Relaxed structures: IrPd3

In IrPd3 at 2 GPa, every Ir atom was replaced by Co, Ru or Pt. Each began in the structure of IrPd3, and the atoms and the lattice relaxed at 2 GPa within its symmetry.

CoPd3 (P-6m2), at 2 GPa, spin-polarized, relaxed in LDA (GPAW):
{"group": "P-6m2", "cell": {"a": 2.661, "c": 17.242}, "sites": [["Co", "2g", 0, 0, 0.3809], ["Pd", "1e", "2/3", "1/3", 0], ["Pd", "1f", "2/3", "1/3", 0.5], ["Pd", "2g", 0, 0, 0.1316], ["Pd", "2h", "1/3", "2/3", 0.2637]]}

RuPd3 (P-6m2), at 2 GPa, relaxed in LDA (GPAW):
{"group": "P-6m2", "cell": {"a": 2.681, "c": 17.676}, "sites": [["Pd", "1e", "2/3", "1/3", 0], ["Pd", "1f", "2/3", "1/3", 0.5], ["Pd", "2g", 0, 0, 0.1273], ["Pd", "2h", "1/3", "2/3", 0.2552], ["Ru", "2g", 0, 0, 0.3764]]}

PtPd3 (P-6m2), at 2 GPa, relaxed in LDA (GPAW):
{"group": "P-6m2", "cell": {"a": 2.703, "c": 17.944}, "sites": [["Pd", "1e", "2/3", "1/3", 0], ["Pd", "1f", "2/3", "1/3", 0.5], ["Pd", "2g", 0, 0, 0.1239], ["Pd", "2h", "1/3", "2/3", 0.2481], ["Pt", "2g", 0, 0, 0.3739]]}
